Relaxed structures: TaNbCSe2

Sheets with different numbers of (0001) layers were taken from layered TaNbCSe2, stacked as in the bulk. Each sheet stands free in vacuum, and its atoms and in-plane lattice relaxed.

TaNbCSe2 (P3m1), relaxed in rev-vdW-DF2 (Quantum ESPRESSO):
{"group": "P3m1", "cell": {"a": 3.315, "c": 9.061}, "sites": [["C", "1a", 0, 0, 0.1146], ["Nb", "1c", "2/3", "1/3", 0.2452], ["Se", "1b", "1/3", "2/3", 0.4446], ["Se", "1c", "2/3", "1/3", 0.7914], ["Ta", "1b", "1/3", "2/3", 0.9899]]}

A sheet of TaNbCSe2 (P3m1), 1 layer, relaxed in r2SCAN+D3(BJ) (VASP):
5
Lattice="3.3212 0 0 -1.6606 2.8762 0 0 0 18.9243" pbc="T T F"
Se 0 1.917 6.528
Ta 0 0 8.304
C 1.661 0.959 9.43
Nb 0 1.917 10.617
Se 0 0 12.399

A sheet of TaNbCSe2 (P3m1), 1 layer, relaxed in rev-vdW-DF2 (Quantum ESPRESSO):
5
Lattice="3.3149 0 0 -1.6575 2.8708 0 0 0 18.9243" pbc="T T F"
Se 0 1.914 6.506
Ta 0 0 8.302
C 1.657 0.957 9.432
Nb 0 1.914 10.617
Se 0 0 12.422

A sheet of TaNbCSe2 (P3m1), 2 layers, relaxed in r2SCAN+D3(BJ) (VASP):
10
Lattice="3.3202 0 0 -1.6601 2.8753 0 0 0 27.9728" pbc="T T F"
Se 0 1.917 6.541
Ta 0 0 8.316
C 1.66 0.958 9.44
Nb 0 1.917 10.629
Se 0 0 12.408
Se 0 1.917 15.566
Ta 0 0 17.34
C 1.66 0.958 18.469
Nb 0 1.917 19.654
Se 0 0 21.435

A sheet of TaNbCSe2 (P3m1), 2 layers, relaxed in rev-vdW-DF2 (Quantum ESPRESSO):
10
Lattice="3.3148 0 0 -1.6574 2.8707 0 0 0 27.9728" pbc="T T F"
Se 0 1.914 6.492
Ta 0 0 8.287
C 1.657 0.957 9.417
Nb 0 1.914 10.603
Se 0 0 12.41
Se 0 1.914 15.565
Ta 0 0 17.363
C 1.657 0.957 18.496
Nb 0 1.914 19.681
Se 0 0 21.484

A sheet of TaNbCSe2 (P3m1), 3 layers, relaxed in r2SCAN+D3(BJ) (VASP):
15
Lattice="3.3192 0 0 -1.6596 2.8745 0 0 0 37.0214" pbc="T T F"
Se 0 1.916 6.531
Ta 0 0 8.307
C 1.66 0.958 9.432
Nb 0 1.916 10.621
Se 0 0 12.402
Se 0 1.916 15.578
Ta 0 0 17.353
C 1.66 0.958 18.481
Nb 0 1.916 19.668
Se 0 0 21.447
Se 0 1.916 24.62
Ta 0 0 26.395
C 1.66 0.958 27.525
Nb 0 1.916 28.711
Se 0 0 30.492

A sheet of TaNbCSe2 (P3m1), 3 layers, relaxed in rev-vdW-DF2 (Quantum ESPRESSO):
15
Lattice="3.3151 0 0 -1.6575 2.8709 0 0 0 37.0214" pbc="T T F"
Se 0 1.914 6.481
Ta 0 0 8.276
C 1.658 0.957 9.406
Nb 0 1.914 10.592
Se 0 0 12.398
Se 0 1.914 15.552
Ta 0 0 17.349
C 1.658 0.957 18.481
Nb 0 1.914 19.666
Se 0 0 21.471
Se 0 1.914 24.625
Ta 0 0 26.423
C 1.658 0.957 27.557
Nb 0 1.914 28.741
Se 0 0 30.544
